Relaxed structures: FePd3Ni2

In FePd3Ni2, a fraction x of the Fe atoms was replaced by Ru. Every composition used one cell of 12 atoms with 2 of these sites, and the atoms and the lattice relaxed.

FePd3Ni2 (P2/m), spin-polarized, relaxed in r2SCAN:
{"group": "P2/m", "cell": {"a": 3.824, "b": 3.628, "c": 5.998, "beta": 108.53}, "sites": [["Fe", "1a", 0, 0, 0], ["Ni", "2m", 0.3361, 0, 0.6722], ["Pd", "1e", 0.5, 0.5, 0], ["Pd", "2n", 0.1676, 0.5, 0.3352]]}

FePd3Ni2 (started in P2/m), spin-polarized, relaxed in PBEsol (doubtful: it relaxed to a cell whose proportions differ from the given one's by over 8%):
{"group": "Cmmm", "cell": {"a": 3.77, "b": 11.289, "c": 3.615}, "sites": [["Fe", "2a", 0, 0, 0], ["Ni", "4i", 0, 0.3364, 0], ["Pd", "2c", 0, 0.5, 0.5], ["Pd", "4j", 0, 0.1674, 0.5]]}

FePd3Ni2 (P2/m), spin-polarized, relaxed in HSE06 (doubtful: it relaxed to a cell whose proportions differ from the given one's by over 8%):
{"group": "P2/m", "cell": {"a": 4.037, "b": 3.523, "c": 6.129, "beta": 109.22}, "sites": [["Fe", "1a", 0, 0, 0], ["Ni", "2m", 0.3318, 0, 0.6637], ["Pd", "1e", 0.5, 0.5, 0], ["Pd", "2n", 0.1658, 0.5, 0.3315]]}

FePd3Ni2 (P2/m), spin-polarized, relaxed in HSE12 (doubtful: it relaxed to a cell whose proportions differ from the given one's by over 8%):
{"group": "P2/m", "cell": {"a": 4.091, "b": 3.466, "c": 6.23, "beta": 109.15}, "sites": [["Fe", "1a", 0, 0, 0], ["Ni", "2m", 0.3316, 0, 0.6637], ["Pd", "1e", 0.5, 0.5, 0], ["Pd", "2n", 0.1667, 0.5, 0.3332]]}

FeRuPd6Ni4 (C2/m), spin-polarized, relaxed in PBEsol (doubtful: it relaxed to a cell whose proportions differ from the given one's by over 8%):
{"group": "C2/m", "cell": {"a": 7.539, "b": 7.339, "c": 5.945, "beta": 108.45}, "sites": [["Fe", "2b", 0, 0.5, 0], ["Ni", "4i", 0.1643, 0, 0.6736], ["Ni", "4i", 0.1733, 0.5, 0.6739], ["Pd", "4e", 0.25, 0.25, 0], ["Pd", "8j", 0.0841, 0.2552, 0.3364], ["Ru", "2a", 0, 0, 0]]}

FeRuPd6Ni4 (C2/m), spin-polarized, relaxed in HSE06:
{"group": "C2/m", "cell": {"a": 7.945, "b": 7.339, "c": 6.042, "beta": 109.07}, "sites": [["Fe", "2b", 0, 0.5, 0], ["Ni", "4i", 0.16, 0, 0.6654], ["Ni", "4i", 0.1757, 0.5, 0.6707], ["Pd", "4e", 0.25, 0.25, 0], ["Pd", "8j", 0.0836, 0.2583, 0.3353], ["Ru", "2a", 0, 0, 0]]}

FeRuPd6Ni4 (C2/m), spin-polarized, relaxed in HSE12:
{"group": "C2/m", "cell": {"a": 8.024, "b": 7.27, "c": 6.098, "beta": 109.23}, "sites": [["Fe", "2b", 0, 0.5, 0], ["Ni", "4i", 0.162, 0, 0.6644], ["Ni", "4i", 0.1732, 0.5, 0.6692], ["Pd", "4e", 0.25, 0.25, 0], ["Pd", "8j", 0.0837, 0.2556, 0.3358], ["Ru", "2a", 0, 0, 0]]}

RuPd3Ni2 (P2/m), relaxed in r2SCAN:
{"group": "P2/m", "cell": {"a": 3.783, "b": 3.731, "c": 5.952, "beta": 108.5}, "sites": [["Ni", "2m", 0.3386, 0, 0.6772], ["Pd", "1e", 0.5, 0.5, 0], ["Pd", "2n", 0.1683, 0.5, 0.3366], ["Ru", "1a", 0, 0, 0]]}

RuPd3Ni2 (P2/m), relaxed in PBEsol (doubtful: it relaxed to a cell whose proportions differ from the given one's by over 8%):
{"group": "P2/m", "cell": {"a": 3.762, "b": 3.71, "c": 5.916, "beta": 108.52}, "sites": [["Ni", "2m", 0.3378, 0, 0.6756], ["Pd", "1e", 0.5, 0.5, 0], ["Pd", "2n", 0.168, 0.5, 0.3361], ["Ru", "1a", 0, 0, 0]]}

RuPd3Ni2 (P2/m), relaxed in HSE12:
{"group": "P2/m", "cell": {"a": 3.756, "b": 3.747, "c": 5.945, "beta": 108.41}, "sites": [["Ni", "2m", 0.3408, 0, 0.6812], ["Pd", "1e", 0.5, 0.5, 0], ["Pd", "2n", 0.1684, 0.5, 0.3367], ["Ru", "1a", 0, 0, 0]]}
